Relaxed structures: Pt3PdSi4

The amount of Co in strained Pt3PdSi4 was varied, by putting it in place of one Pt atom (site 2 of 3) in cells of 32 and 16 atoms. In each cell the atoms and the lattice normal to the strained plane relaxed.

Pt3PdSi4 (Pm), under +1.5% of biaxial strain in the (010) plane (on the ordered crystal's own axes), relaxed in LDA (VASP):
{"group": "Pm", "cell": {"a": 5.622, "b": 3.503, "c": 6.016, "beta": 90.1}, "sites": [["Pd", "1a", 0.4998, 0, 0.6938], ["Pt", "1a", 0.9987, 0, 0.8039], ["Pt", "1b", 0.0002, 0.5, 0.1922], ["Pt", "1b", 0.501, 0.5, 0.311], ["Si", "1a", 0.1818, 0, 0.4206], ["Si", "1a", 0.6794, 0, 0.079], ["Si", "1b", 0.3174, 0.5, 0.9212], ["Si", "1b", 0.8216, 0.5, 0.5784]]}

Co substituting for Pt (site 2 of 3) in Pt3PdSi4 (Pm), under +1.5% of biaxial strain in the (010) plane (on the ordered crystal's own axes), 8.33% Co, relaxed in LDA (VASP):
32
Lattice="-6.0059 -5.6223 0 -6.0255 5.6223 0 -0.0098 5.6223 -6.9206" pbc="T T T"
Si -6.532 1.714 -5.253
Si -2.492 4.657 -5.291
Pt -4.883 -0.005 -5.216
Pt -10.182 2.81 -5.231
Pt -4.137 2.838 -5.193
Si -8.579 4.618 -5.182
Pt -4.865 5.624 -5.189
Si -6.492 7.404 -5.182
Si -5.536 -1.814 -3.459
Pt -7.204 -0.016 -3.484
Si -9.505 1.032 -3.453
Si -3.49 1.032 -3.468
Pd -7.85 2.803 -3.489
Si -5.546 3.809 -3.461
Pd -1.834 2.803 -3.432
Pt -7.214 5.606 -3.437
Si -8.569 -1.004 -1.739
Pt -4.855 0.002 -1.731
Si -0.516 1.714 -1.668
Si -6.483 1.781 -1.738
Pt -10.153 2.838 -1.728
Pt -4.166 2.81 -1.689
Pt -4.893 5.618 -1.705
Si -2.482 -0.966 -1.63
Pd -7.851 -2.816 0
Si -5.546 -1.791 0
Pt -7.209 0.005 0
Co -1.187 0.01 0
Si -3.362 0.935 0
Si -9.5 1.04 0
Pd -7.849 2.842 0
Si -5.634 3.911 0

Co substituting for Pt (site 2 of 3) in Pt3PdSi4 (Pm), under +1.5% of biaxial strain in the (010) plane (on the ordered crystal's own axes), 16.7% Co, relaxed in LDA (VASP):
16
Lattice="0.0098 -5.6223 3.4144 -0.0098 5.6223 3.4144 -6.0157 0 -3.4144" pbc="T T T"
Pt -4.88 -0.006 -1.714
Si -5.538 -1.814 0
Co -1.19 0.01 0
Si -3.358 0.951 0
Si -5.64 3.91 0
Si -2.503 -0.968 1.612
Pt -4.88 -0.006 1.714
Si -0.498 1.718 1.659
Pt -4.155 2.826 1.664
Pt -4.146 -2.796 1.75
Si -2.513 4.654 1.802
Pd -1.821 -2.81 3.414
Pt -1.204 -0.012 3.414
Si -3.489 1.04 3.414
Pd -1.832 2.828 3.414
Si -0.498 1.718 5.17
